Relaxed structures: CdCN2

In CdCN2, one Cd atom in 8 was replaced by Sb, Au or Tl. All runs used one cell of 32 atoms, in which the atoms and the lattice relaxed.

CdCN2 (R-3m), relaxed in HSE12 (our DFT code):
{"group": "R-3m", "cell": {"a": 3.561, "c": 14.475}, "sites": [["C", "3b", 0, 0, 0.5], ["Cd", "3a", 0, 0, 0], ["N", "6c", 0, 0, 0.4157]]}

Sb substituting for Cd in CdCN2 (R-3m), 1 in 8, relaxed in r2SCAN (our DFT code):
{"group": "R-3m", "cell": {"a": 7.232, "c": 28.83}, "sites": [["C", "6c", 0, 0, 0.2484], ["C", "18h", 0.0158, 0.5079, 0.2505], ["Cd", "3b", 0, 0, 0.5], ["Cd", "9d", 0, 0.5, 0.5], ["Cd", "9e", 0, 0.5, 0], ["N", "6c", 0, 0, 0.2055], ["N", "6c", 0, 0, 0.2908], ["N", "18h", 0.0052, 0.5026, 0.2081], ["N", "18h", 0.017, 0.5085, 0.2933], ["Sb", "3a", 0, 0, 0]]}

Sb substituting for Cd in CdCN2 (R-3m), 1 in 8, relaxed in PBEsol (our DFT code):
{"group": "R-3m", "cell": {"a": 7.166, "c": 28.834}, "sites": [["C", "6c", 0, 0, 0.2489], ["C", "18h", 0.0152, 0.5076, 0.2503], ["Cd", "3b", 0, 0, 0.5], ["Cd", "9d", 0, 0.5, 0.5], ["Cd", "9e", 0, 0.5, 0], ["N", "6c", 0, 0, 0.2059], ["N", "6c", 0, 0, 0.2916], ["N", "18h", 0.0053, 0.5026, 0.2077], ["N", "18h", 0.0128, 0.5064, 0.2934], ["Sb", "3a", 0, 0, 0]]}

Sb substituting for Cd in CdCN2 (R-3m), 1 in 8, relaxed in r2SCAN+D3(BJ) (our DFT code):
{"group": "R-3m", "cell": {"a": 7.189, "c": 28.827}, "sites": [["C", "6c", 0, 0, 0.2486], ["C", "18h", 0.0156, 0.5078, 0.2504], ["Cd", "3b", 0, 0, 0.5], ["Cd", "9d", 0, 0.5, 0.5], ["Cd", "9e", 0, 0.5, 0], ["N", "6c", 0, 0, 0.2058], ["N", "6c", 0, 0, 0.291], ["N", "18h", 0.0046, 0.5023, 0.208], ["N", "18h", 0.0164, 0.5082, 0.2932], ["Sb", "3a", 0, 0, 0]]}

Au substituting for Cd in CdCN2 (R-3m), 1 in 8, spin-polarized, relaxed in r2SCAN (our DFT code):
{"group": "C2/m", "cell": {"a": 12.445, "b": 7.029, "c": 10.498, "beta": 112.48}, "sites": [["Au", "2c", 0, 0, 0.5], ["C", "4i", 0.2244, 0.5, 0.2372], ["C", "4i", 0.2496, 0, 0.2476], ["C", "8j", 0.0008, 0.2372, 0.7425], ["Cd", "2a", 0, 0, 0], ["Cd", "2b", 0, 0.5, 0], ["Cd", "2d", 0, 0.5, 0.5], ["Cd", "4e", 0.25, 0.25, 0], ["Cd", "4f", 0.25, 0.25, 0.5], ["N", "4i", 0.1982, 0.5, 0.1104], ["N", "4i", 0.2029, 0, 0.1209], ["N", "4i", 0.204, 0.5, 0.6263], ["N", "4i", 0.2482, 0.5, 0.3601], ["N", "8j", 0.0408, 0.2338, 0.3851], ["N", "8j", 0.0409, 0.2447, 0.8683]]}

Au substituting for Cd in CdCN2 (R-3m), 1 in 8, spin-polarized, relaxed in PBEsol (our DFT code):
{"group": "C2/m", "cell": {"a": 12.37, "b": 6.984, "c": 10.455, "beta": 112.36}, "sites": [["Au", "2c", 0, 0, 0.5], ["C", "4i", 0.2241, 0.5, 0.2374], ["C", "4i", 0.2498, 0, 0.2475], ["C", "8j", 0.0008, 0.2366, 0.7423], ["Cd", "2a", 0, 0, 0], ["Cd", "2b", 0, 0.5, 0], ["Cd", "2d", 0, 0.5, 0.5], ["Cd", "4e", 0.25, 0.25, 0], ["Cd", "4f", 0.25, 0.25, 0.5], ["N", "4i", 0.1975, 0.5, 0.1096], ["N", "4i", 0.2024, 0, 0.1198], ["N", "4i", 0.2032, 0.5, 0.6254], ["N", "4i", 0.2488, 0.5, 0.3615], ["N", "8j", 0.0409, 0.2323, 0.3865], ["N", "8j", 0.0413, 0.2447, 0.8691]]}

Au substituting for Cd in CdCN2 (R-3m), 1 in 8, spin-polarized, relaxed in r2SCAN+D3(BJ) (our DFT code):
{"group": "C2/m", "cell": {"a": 12.357, "b": 6.993, "c": 10.496, "beta": 112.43}, "sites": [["Au", "2c", 0, 0, 0.5], ["C", "4i", 0.2251, 0.5, 0.2375], ["C", "4i", 0.2496, 0, 0.2479], ["C", "8j", 0.0009, 0.2374, 0.7428], ["Cd", "2a", 0, 0, 0], ["Cd", "2b", 0, 0.5, 0], ["Cd", "2d", 0, 0.5, 0.5], ["Cd", "4e", 0.25, 0.25, 0], ["Cd", "4f", 0.25, 0.25, 0.5], ["N", "4i", 0.199, 0.5, 0.1109], ["N", "4i", 0.203, 0, 0.1213], ["N", "4i", 0.2041, 0.5, 0.6261], ["N", "4i", 0.2487, 0.5, 0.3603], ["N", "8j", 0.0405, 0.2339, 0.3847], ["N", "8j", 0.0408, 0.2452, 0.8684]]}

Au substituting for Cd in CdCN2 (R-3m), 1 in 8, spin-polarized, relaxed in HSE12 (our DFT code):
{"group": "C2/m", "cell": {"a": 12.517, "b": 7.048, "c": 10.446, "beta": 112.53}, "sites": [["Au", "2c", 0, 0, 0.5], ["C", "4i", 0.2239, 0.5, 0.2368], ["C", "4i", 0.2498, 0, 0.2473], ["C", "8j", 0.0005, 0.2361, 0.7418], ["Cd", "2a", 0, 0, 0], ["Cd", "2b", 0, 0.5, 0], ["Cd", "2d", 0, 0.5, 0.5], ["Cd", "4e", 0.25, 0.25, 0], ["Cd", "4f", 0.25, 0.25, 0.5], ["N", "4i", 0.1967, 0.5, 0.1098], ["N", "4i", 0.2031, 0, 0.1207], ["N", "4i", 0.2039, 0.5, 0.6268], ["N", "4i", 0.2487, 0.5, 0.3598], ["N", "8j", 0.0405, 0.2436, 0.8673], ["N", "8j", 0.0409, 0.2324, 0.3858]]}

Au substituting for Cd in CdCN2 (R-3m), 1 in 8, spin-polarized, relaxed in HSE06 (our DFT code):
{"group": "C2/m", "cell": {"a": 12.549, "b": 7.064, "c": 10.46, "beta": 112.52}, "sites": [["Au", "2c", 0, 0, 0.5], ["C", "4i", 0.2234, 0.5, 0.2367], ["C", "4i", 0.2499, 0, 0.2472], ["C", "8j", 0.0006, 0.2359, 0.7418], ["Cd", "2a", 0, 0, 0], ["Cd", "2b", 0, 0.5, 0], ["Cd", "2d", 0, 0.5, 0.5], ["Cd", "4e", 0.25, 0.25, 0], ["Cd", "4f", 0.25, 0.25, 0.5], ["N", "4i", 0.1963, 0.5, 0.1096], ["N", "4i", 0.2032, 0, 0.1205], ["N", "4i", 0.2039, 0.5, 0.6268], ["N", "4i", 0.2483, 0.5, 0.3599], ["N", "8j", 0.0407, 0.2433, 0.8674], ["N", "8j", 0.0409, 0.2325, 0.386]]}

Tl substituting for Cd in CdCN2 (R-3m), 1 in 8, relaxed in r2SCAN (our DFT code):
{"group": "R-3m", "cell": {"a": 7.173, "c": 29.229}, "sites": [["C", "6c", 0, 0, 0.2492], ["C", "18h", 0.0136, 0.5068, 0.249], ["Cd", "3b", 0, 0, 0.5], ["Cd", "9d", 0, 0.5, 0.5], ["Cd", "9e", 0, 0.5, 0], ["N", "6c", 0, 0, 0.2071], ["N", "6c", 0, 0, 0.2912], ["N", "18h", 0.0011, 0.5005, 0.2071], ["N", "18h", 0.0249, 0.5125, 0.2909], ["Tl", "3a", 0, 0, 0]]}

Tl substituting for Cd in CdCN2 (R-3m), 1 in 8, relaxed in PBEsol (our DFT code):
{"group": "R-3m", "cell": {"a": 7.128, "c": 29.136}, "sites": [["C", "6c", 0, 0, 0.2491], ["C", "18h", 0.014, 0.507, 0.2491], ["Cd", "3b", 0, 0, 0.5], ["Cd", "9d", 0, 0.5, 0.5], ["Cd", "9e", 0, 0.5, 0], ["N", "6c", 0, 0, 0.2066], ["N", "6c", 0, 0, 0.2914], ["N", "18h", 0.0016, 0.5008, 0.2068], ["N", "18h", 0.0245, 0.5122, 0.2914], ["Tl", "3a", 0, 0, 0]]}

Tl substituting for Cd in CdCN2 (R-3m), 1 in 8, relaxed in vdW-DF3-opt1 (Quantum ESPRESSO):
{"group": "R-3m", "cell": {"a": 7.144, "c": 29.303}, "sites": [["C", "6c", 0, 0, 0.2492], ["C", "18h", 0.0137, 0.5068, 0.249], ["Cd", "3b", 0, 0, 0.5], ["Cd", "9d", 0, 0.5, 0.5], ["Cd", "9e", 0, 0.5, 0], ["N", "6c", 0, 0, 0.2069], ["N", "6c", 0, 0, 0.2914], ["N", "18h", 0.0011, 0.5006, 0.2068], ["N", "18h", 0.0248, 0.5124, 0.2912], ["Tl", "3a", 0, 0, 0]]}

Tl substituting for Cd in CdCN2 (R-3m), 1 in 8, relaxed in r2SCAN+D3(BJ) (our DFT code):
{"group": "R-3m", "cell": {"a": 7.129, "c": 29.225}, "sites": [["C", "6c", 0, 0, 0.2492], ["C", "18h", 0.0134, 0.5067, 0.249], ["Cd", "3b", 0, 0, 0.5], ["Cd", "9d", 0, 0.5, 0.5], ["Cd", "9e", 0, 0.5, 0], ["N", "6c", 0, 0, 0.2071], ["N", "6c", 0, 0, 0.2912], ["N", "18h", 0.0013, 0.5006, 0.2071], ["N", "18h", 0.0242, 0.5121, 0.291], ["Tl", "3a", 0, 0, 0]]}
